Relaxed structures: Ta6Re6S23Cl

A second Cl atom was put on S sites at different distances from the first, in Cl-doped TaReS4. All runs used one cell of 36 atoms, in which the atoms and the lattice relaxed.

Ta6Re6S23Cl (P1), relaxed in r2SCAN+D3(BJ):
36
Lattice="4.8395 -1.1275 6.0959 -5.0263 4.6295 6.1953 -5.0644 -6.7688 6.0403" pbc="T T T"
Ta -1.577 1.142 3.007
S -3.358 -0.093 4.308
Cl -0.022 -0.072 4.562
S -1.76 -2.939 4.738
S -5.036 -4.926 7.394
S -1.817 -4.99 7.541
S -1.745 0.814 7.469
S -5.068 0.699 7.643
S -3.484 -2.137 7.667
S 3.096 -2.127 7.732
S 1.453 0.766 7.689
S -0.148 -2.097 7.903
S -3.412 3.631 8.012
Ta 0.049 -5.707 9.052
Re -3.5 -5.589 9.078
Ta -3.142 -0.176 9.149
Re 1.555 -3.395 9.163
Re -5.038 -3.348 9.167
Ta -2.015 -3.269 9.192
Re -0.357 -0.003 9.207
Re -6.809 0.099 9.171
Ta -5.267 2.393 9.209
Re -1.567 2.411 9.203
S -1.828 -6.878 10.342
S -5.107 -1.183 10.419
S -6.773 -3.958 10.691
S -0.172 -4 10.704
S -1.741 -1.218 10.72
S -8.357 -1.083 10.689
S -3.393 1.677 10.691
S -3.545 -4.036 10.866
S -0.187 1.596 10.949
S -3.453 -0.318 13.566
S -5.251 -3.137 13.732
S -1.892 -3.184 14.022
Ta -3.851 -4.167 15.321

Ta6Re6S23Cl (P1), relaxed in rVV10:
36
Lattice="4.8991 -1.1451 6.1128 -5.1009 4.6896 6.2203 -5.1436 -6.87 6.0713" pbc="T T T"
Ta -1.61 1.161 3.015
S -3.4 -0.095 4.347
Cl -0.031 -0.076 4.599
S -1.782 -2.983 4.78
S -5.125 -5.004 7.406
S -1.783 0.815 7.478
S -1.855 -5.067 7.554
S -3.542 -2.169 7.683
S 3.131 -2.16 7.741
S -5.148 0.701 7.655
S 1.465 0.774 7.691
S -0.161 -2.134 7.917
S -3.475 3.674 8.024
Ta 0.038 -5.796 9.088
Re -3.561 -5.676 9.115
Re -5.12 -3.399 9.208
Re 1.57 -3.446 9.198
Ta -2.053 -3.319 9.228
Ta -3.195 -0.184 9.19
Re -0.365 -0.01 9.242
Re -6.913 0.086 9.211
Ta -5.35 2.415 9.243
Re -1.603 2.441 9.235
S -1.867 -6.979 10.4
S -5.186 -1.206 10.481
S -0.185 -4.061 10.761
S -6.879 -4.022 10.759
S -1.772 -1.241 10.781
S -8.485 -1.111 10.755
S -3.452 1.695 10.75
S -3.6 -4.098 10.931
S -0.196 1.619 11.008
S -3.523 -0.335 13.597
S -5.345 -3.193 13.77
S -1.939 -3.24 14.058
Ta -3.922 -4.237 15.381

Ta3Re3S11Cl (P1), close pair, relaxed in r2SCAN+D3(BJ):
36
Lattice="4.8097 -1.1324 6.095 -5.0154 4.672 6.2158 -5.0404 -6.7978 6.0456" pbc="T T T"
Ta -1.417 1.099 3.089
S -3.34 -0.082 4.296
S -1.764 -2.956 4.731
Cl -0.01 -0.147 4.662
S -5.021 -4.842 7.443
S -1.747 0.863 7.479
S -1.883 -4.996 7.593
S -3.476 -2.044 7.596
S -5.065 0.739 7.64
S 3.081 -2.12 7.741
S 1.473 0.718 7.764
S -0.204 -2.129 7.917
S -3.433 3.685 8.022
Re -3.58 -5.715 9.142
Ta 0.044 -5.729 9.051
Ta -3.143 -0.178 9.138
Re 1.541 -3.4 9.151
Re -4.92 -3.213 9.174
Ta -2.116 -3.243 9.162
Re -0.379 -0.004 9.215
Re -6.785 0.132 9.183
Ta -5.248 2.408 9.225
Re -1.571 2.444 9.207
S -1.81 -6.921 10.331
S -5.096 -1.131 10.454
S -0.212 -4.005 10.657
S -6.709 -3.933 10.662
S -1.769 -1.247 10.722
S -8.335 -1.073 10.681
S -3.384 1.693 10.685
S -0.206 1.597 10.944
Cl -3.541 -4.117 10.972
S -3.46 -0.286 13.579
S -5.226 -3.115 13.754
S -1.88 -3.18 14.043
Ta -3.835 -4.218 15.31

Ta3Re3S11Cl (P1), close pair, relaxed in rVV10:
36
Lattice="4.8646 -1.1468 6.1051 -5.0916 4.7286 6.2405 -5.127 -6.8993 6.0759" pbc="T T T"
Ta -1.449 1.108 3.099
S -3.385 -0.085 4.335
Cl -0.02 -0.152 4.701
S -1.788 -3.005 4.77
S -5.121 -4.921 7.451
S -1.789 0.869 7.479
S -1.93 -5.069 7.607
S -3.542 -2.079 7.607
S -5.153 0.733 7.648
S 3.105 -2.152 7.74
S 1.476 0.724 7.764
S -0.225 -2.162 7.924
S -3.502 3.729 8.03
Ta 0.025 -5.81 9.087
Re -3.652 -5.803 9.177
Re 1.544 -3.449 9.179
Re -5.005 -3.265 9.21
Ta -2.153 -3.281 9.198
Ta -3.198 -0.183 9.168
Re -0.396 -0.008 9.246
Re -6.898 0.111 9.218
Re -1.613 2.477 9.233
Ta -5.34 2.424 9.255
S -1.859 -7.019 10.387
S -5.178 -1.161 10.508
S -0.23 -4.061 10.715
S -6.819 -4.003 10.723
S -8.468 -1.108 10.748
S -3.449 1.708 10.739
S -1.806 -1.267 10.779
Cl -3.596 -4.179 11.045
S -0.22 1.622 10.998
S -3.543 -0.304 13.603
S -5.333 -3.168 13.786
S -1.94 -3.24 14.068
Ta -3.923 -4.287 15.361

Ta3Re3S11Cl (P1), middle pair, relaxed in r2SCAN+D3(BJ):
36
Lattice="4.8638 -1.1544 6.0851 -5.0669 4.6488 6.1789 -5.0412 -6.7324 6.0283" pbc="T T T"
Ta -1.525 1.106 3.014
S -3.322 -0.05 4.308
Cl -0.016 -0.087 4.581
S -1.791 -2.927 4.746
Cl -5.005 -4.861 7.267
S -1.681 0.77 7.472
S -1.783 -4.98 7.55
S -5.071 0.745 7.624
S 1.574 0.696 7.604
S 3.14 -2.159 7.711
S -3.511 -2.062 7.675
S -0.121 -2.084 7.901
S -3.469 3.632 7.99
Re -3.514 -5.611 9.05
Ta 0.108 -5.737 9.064
Re 1.577 -3.387 9.147
Re -5.063 -3.271 9.115
Ta -2.042 -3.219 9.129
Ta -3.18 -0.031 9.165
Re -6.826 0.144 9.151
Re -0.186 0.08 9.151
Re -1.756 2.345 9.241
Ta -5.314 2.42 9.225
S -1.832 -6.839 10.313
S -5.111 -1.173 10.394
S -1.706 -1.159 10.618
S -8.344 -1.083 10.632
S -6.773 -3.951 10.692
S -0.173 -3.999 10.657
S -3.563 -4.005 10.803
S -3.503 1.713 10.77
S -0.258 1.672 10.917
S -3.452 -0.307 13.549
S -5.259 -3.176 13.798
S -1.888 -3.155 13.979
Ta -3.762 -4.291 15.263

Ta3Re3S11Cl (P1), middle pair, relaxed in rVV10:
36
Lattice="4.922 -1.1772 6.1016 -5.145 4.7004 6.2019 -5.1247 -6.8371 6.0685" pbc="T T T"
Ta -1.59 1.125 3.017
S -3.373 -0.055 4.353
Cl -0.03 -0.088 4.611
S -1.815 -2.974 4.792
Cl -5.102 -4.958 7.278
S -1.723 0.763 7.482
S -1.819 -5.066 7.565
S -5.153 0.73 7.641
S 1.576 0.696 7.595
S 3.17 -2.202 7.722
S -3.571 -2.113 7.696
S -0.138 -2.132 7.916
S -3.531 3.666 8.004
Ta 0.098 -5.83 9.107
Re -3.565 -5.699 9.094
Re 1.587 -3.445 9.185
Re -5.146 -3.337 9.162
Ta -2.076 -3.283 9.171
Ta -3.234 -0.049 9.209
Re -6.935 0.118 9.195
Re -0.198 0.065 9.183
Ta -5.403 2.432 9.262
Re -1.795 2.367 9.276
S -1.873 -6.94 10.384
S -5.191 -1.206 10.459
S -0.189 -4.062 10.722
S -1.743 -1.187 10.682
S -8.48 -1.115 10.706
S -6.887 -4.015 10.764
S -3.567 1.726 10.83
S -3.62 -4.072 10.877
S -0.272 1.683 10.979
S -3.526 -0.341 13.583
S -5.356 -3.245 13.839
S -1.938 -3.234 14.024
Ta -3.851 -4.372 15.332

Ta3Re3S11Cl (P-1), far pair, relaxed in r2SCAN+D3(BJ):
{"group": "P-1", "cell": {"a": 7.882, "b": 9.246, "c": 10.336, "alpha": 71.01, "beta": 75.95, "gamma": 84.1}, "sites": [["Cl", "2i", 0.3772, 0.25, 0.1177], ["Re", "2i", 0.0736, 0.8608, 0.5605], ["Re", "2i", 0.2544, 0.4726, 0.776], ["Re", "2i", 0.4089, 0.1932, 0.8906], ["S", "2i", 0.0212, 0.3996, 0.2831], ["S", "2i", 0.0398, 0.9109, 0.7835], ["S", "2i", 0.1152, 0.2324, 0.8665], ["S", "2i", 0.1235, 0.7417, 0.3795], ["S", "2i", 0.212, 0.5917, 0.9582], ["S", "2i", 0.218, 0.0978, 0.4662], ["S", "2i", 0.2866, 0.4227, 0.5509], ["S", "2i", 0.316, 0.9331, 0.0501], ["S", "2i", 0.3511, 0.7329, 0.6177], ["S", "2i", 0.4527, 0.5676, 0.2003], ["S", "2i", 0.4562, 0.0769, 0.7114], ["Ta", "2i", 0.0898, 0.3407, 0.0529], ["Ta", "2i", 0.2278, 0.9902, 0.2823], ["Ta", "2i", 0.4427, 0.6665, 0.3898]]}

Ta3Re3S11Cl (P-1), far pair, relaxed in rVV10:
{"group": "P-1", "cell": {"a": 7.936, "b": 9.327, "c": 10.46, "alpha": 71.3, "beta": 76.32, "gamma": 84.69}, "sites": [["Cl", "2i", 0.3781, 0.2513, 0.1184], ["Re", "2i", 0.0731, 0.8604, 0.561], ["Re", "2i", 0.2545, 0.4728, 0.776], ["Re", "2i", 0.4092, 0.1928, 0.8901], ["S", "2i", 0.0231, 0.401, 0.2829], ["S", "2i", 0.0408, 0.9123, 0.7838], ["S", "2i", 0.1128, 0.2309, 0.8671], ["S", "2i", 0.122, 0.7398, 0.3798], ["S", "2i", 0.2146, 0.5938, 0.958], ["S", "2i", 0.2205, 0.0989, 0.466], ["S", "2i", 0.285, 0.4212, 0.5507], ["S", "2i", 0.3145, 0.9317, 0.0502], ["S", "2i", 0.3528, 0.7341, 0.6175], ["S", "2i", 0.4502, 0.5665, 0.2005], ["S", "2i", 0.4546, 0.0754, 0.7111], ["Ta", "2i", 0.0875, 0.3419, 0.053], ["Ta", "2i", 0.2276, 0.9893, 0.2827], ["Ta", "2i", 0.4432, 0.6664, 0.3899]]}

TaReS4 (P1), relaxed in r2SCAN+D3(BJ):
36
Lattice="4.8845 -1.1083 6.05 -5.0645 4.6453 6.1591 -5.0775 -6.7025 5.9566" pbc="T T T"
Ta -1.478 1.062 3.02
S -3.383 -0.07 4.28
S 0.013 -0.062 4.498
S -1.796 -2.902 4.715
S -5.034 -4.855 7.297
S -1.709 0.792 7.396
S -1.788 -4.896 7.471
S 3.12 -2.101 7.604
S -3.519 -2.05 7.611
S -5.101 0.806 7.574
S 1.537 0.753 7.568
S -0.123 -2.039 7.832
S -3.434 3.661 7.936
Ta 0.084 -5.695 8.973
Re -3.532 -5.526 8.988
Re -5.052 -3.287 9.079
Re 1.589 -3.337 9.072
Ta -2.029 -3.174 9.09
Ta -3.23 0.007 9.076
Re -0.206 0.122 9.087
Re -6.845 0.174 9.093
Re -1.726 2.361 9.177
Ta -5.341 2.528 9.193
S -1.823 -6.826 10.23
S -5.135 -1.127 10.334
S -0.156 -3.972 10.59
S -6.794 -3.92 10.597
S -8.375 -1.065 10.561
S -1.739 -1.117 10.553
S -3.47 1.729 10.695
S -3.549 -3.957 10.771
S -0.224 1.69 10.869
S -3.462 -0.262 13.451
S -5.27 -3.105 13.667
S -1.875 -3.094 13.887
Ta -3.78 -4.228 15.146

TaReS4 (P1), relaxed in rVV10:
36
Lattice="4.9457 -1.1308 6.0703 -5.1294 4.7132 6.1762 -5.1392 -6.8072 5.9808" pbc="T T T"
Ta -1.495 1.077 3.038
S -3.425 -0.072 4.314
S 0.008 -0.068 4.534
S -1.816 -2.951 4.749
S -5.098 -4.931 7.307
S -1.732 0.801 7.403
S -1.803 -4.98 7.48
S -3.557 -2.081 7.618
S 3.163 -2.138 7.613
S -5.157 0.807 7.581
S 1.563 0.751 7.575
S -0.124 -2.078 7.838
S -3.479 3.711 7.938
Ta 0.086 -5.786 9.013
Re -3.576 -5.625 9.02
Re 1.607 -3.389 9.107
Re -5.112 -3.332 9.112
Ta -2.054 -3.226 9.114
Ta -3.268 0.002 9.115
Re -0.209 0.107 9.115
Re -6.93 0.164 9.12
Re -1.749 2.4 9.207
Ta -5.409 2.561 9.214
S -1.844 -6.935 10.289
S -5.199 -1.147 10.389
S -0.166 -4.033 10.647
S -8.486 -1.088 10.614
S -1.766 -1.144 10.61
S -6.886 -3.976 10.651
S -3.522 1.756 10.748
S -3.59 -4.026 10.825
S -0.226 1.707 10.919
S -3.507 -0.274 13.478
S -5.332 -3.156 13.694
S -1.898 -3.153 13.914
Ta -3.829 -4.302 15.188
